Relaxed structures: Cd3Zn3S5Se

In Cd3Zn3S5Se, every Cd atom was replaced by Mg or Hg. Each began in the structure of Cd3Zn3S5Se, and the atoms and the lattice relaxed within its symmetry.

Cd3Zn3S5Se (P3m1), relaxed in r2SCAN:
{"group": "P3m1", "cell": {"a": 4.003, "c": 19.823}, "sites": [["Cd", "1a", 0, 0, 0.9966], ["Cd", "1c", "2/3", "1/3", 0.3379], ["Cd", "1c", "2/3", "1/3", 0.6675], ["S", "1a", 0, 0, 0.6183], ["S", "1b", "1/3", "2/3", 0.2887], ["S", "1b", "1/3", "2/3", 0.9473], ["S", "1c", "2/3", "1/3", 0.4658], ["S", "1c", "2/3", "1/3", 0.7954], ["Se", "1a", 0, 0, 0.1298], ["Zn", "1a", 0, 0, 0.5009], ["Zn", "1b", "1/3", "2/3", 0.1717], ["Zn", "1b", "1/3", "2/3", 0.8302]]}

Mg3Zn3S5Se (P3m1), relaxed in r2SCAN:
{"group": "P3m1", "cell": {"a": 3.941, "c": 19.319}, "sites": [["Mg", "1a", 0, 0, 0.9938], ["Mg", "1c", "2/3", "1/3", 0.3365], ["Mg", "1c", "2/3", "1/3", 0.6649], ["S", "1a", 0, 0, 0.6225], ["S", "1b", "1/3", "2/3", 0.2937], ["S", "1b", "1/3", "2/3", 0.9508], ["S", "1c", "2/3", "1/3", 0.4637], ["S", "1c", "2/3", "1/3", 0.7921], ["Se", "1a", 0, 0, 0.1275], ["Zn", "1a", 0, 0, 0.5017], ["Zn", "1b", "1/3", "2/3", 0.1731], ["Zn", "1b", "1/3", "2/3", 0.8298]]}

Hg3Zn3S5Se (P3m1), relaxed in r2SCAN (doubtful: two programs disagree under PBEsol):
{"group": "P3m1", "cell": {"a": 4.012, "c": 19.944}, "sites": [["Hg", "1a", 0, 0, 0.9983], ["Hg", "1c", "2/3", "1/3", 0.3393], ["Hg", "1c", "2/3", "1/3", 0.6693], ["S", "1a", 0, 0, 0.6167], ["S", "1b", "1/3", "2/3", 0.2869], ["S", "1b", "1/3", "2/3", 0.946], ["S", "1c", "2/3", "1/3", 0.4661], ["S", "1c", "2/3", "1/3", 0.796], ["Se", "1a", 0, 0, 0.1301], ["Zn", "1a", 0, 0, 0.5003], ["Zn", "1b", "1/3", "2/3", 0.1711], ["Zn", "1b", "1/3", "2/3", 0.8299]]}

Hg3Zn3S5Se (P3m1), held on the lattice of Cd3Zn3S5Se, relaxed in r2SCAN:
{"group": "P3m1", "cell": {"a": 4.003, "c": 19.824}, "sites": [["Hg", "1a", 0, 0, 0.9982], ["Hg", "1c", "2/3", "1/3", 0.3392], ["Hg", "1c", "2/3", "1/3", 0.6692], ["S", "1a", 0, 0, 0.6168], ["S", "1b", "1/3", "2/3", 0.287], ["S", "1b", "1/3", "2/3", 0.9461], ["S", "1c", "2/3", "1/3", 0.4663], ["S", "1c", "2/3", "1/3", 0.7963], ["Se", "1a", 0, 0, 0.1303], ["Zn", "1a", 0, 0, 0.5001], ["Zn", "1b", "1/3", "2/3", 0.1709], ["Zn", "1b", "1/3", "2/3", 0.8297]]}

Hg3Zn3S5Se (P3m1), held on the lattice of Cd3Zn3S5Se, relaxed in PBEsol:
{"group": "P3m1", "cell": {"a": 3.973, "c": 19.659}, "sites": [["Hg", "1a", 0, 0, 0.9977], ["Hg", "1c", "2/3", "1/3", 0.3392], ["Hg", "1c", "2/3", "1/3", 0.669], ["S", "1a", 0, 0, 0.6172], ["S", "1b", "1/3", "2/3", 0.2875], ["S", "1b", "1/3", "2/3", 0.9463], ["S", "1c", "2/3", "1/3", 0.4664], ["S", "1c", "2/3", "1/3", 0.7962], ["Se", "1a", 0, 0, 0.1301], ["Zn", "1a", 0, 0, 0.5], ["Zn", "1b", "1/3", "2/3", 0.1711], ["Zn", "1b", "1/3", "2/3", 0.8294]]}
